Crystal record: TaTiW4Re8 (Amm2)

TaTiW4Re8 was modelled from NbW2Mo4 (I4mm; itself made from Mo by substitution) by replacing Mo by Re, then replacing Nb by Ti, then replacing 50% of the Ti by Ta in an ordered pattern.

The geometry is from r2SCAN (VASP, 450 eV cutoff) under symmetry constraints. Values from PBEsol (VASP) and the machine-learned potential MACE-MPA-0 follow a separate relaxation.

Computing times, on virtual CPUs of a shared Intel Xeon server
Method | k-points | One run
r2SCAN (VASP) | 7×7×7 | not given
r2SCAN (GPAW) | 7×7×7 | 26 min on 8 CPUs
PBEsol (VASP) | 7×7×7 | not given
OFR2 (VASP) | 7×7×7 | not given
MACE-MPA-0 | n/a | under 1 s on 1 CPU
One run is the wall time to compute the 14-atom cell from scratch, at fixed geometry with those k-points, plus any analysis of its bands, orbitals and charges, which differs between methods.

The density of states is a broadened average over interpolated bands, and can be 20% or more from the value at the Fermi level itself. The k-mesh alone can make changes of about 3% in the density of states, so its trend here is hardly resolved.

Formation energy (eV/atom): r2SCAN gives −0.020, PBEsol gives 0.024, MACE-MPA-0 gives 0.020
Volume per atom (Å³): r2SCAN gives 15.42, PBEsol gives 15.19, MACE-MPA-0 gives 15.47
Bulk modulus (GPa): MACE-MPA-0 gives 337
Density of states within 0.4 eV of E_F (states/eV per atom): r2SCAN gives 0.71, PBEsol gives 0.78

It has no band gap in r2SCAN, and the states at the Fermi level are mainly Re d and W d.

At 0 K, MACE-MPA-0 finds no imaginary vibration in a supercell of 56 atoms. Its r2SCAN energy of mixing from TiW2Re4 and TaW2Re4 in the I4mm structure is −4 meV/atom.

The crystal is orthorhombic, Amm2 (No. 38), with a = 4.413 Å, b = 4.413 Å, c = 22.162 Å. Its sites are Ta 2b (1/2, 0, 0.6417); Ti 2a (0, 0, 0.1412); Re 2a (0, 0, 0.0015), 2b (1/2, 0, 0.5006), 2b (1/2, 0, 0.9256), 2a (0, 0, 0.4253), 2b (1/2, 0, 0.7863), 2a (0, 0, 0.2856), 2a (0, 0, 0.5702), 2b (1/2, 0, 0.0703); W 2a (0, 0, 0.8601), 2b (1/2, 0, 0.3598), 2a (0, 0, 0.7160), 2b (1/2, 0, 0.2159).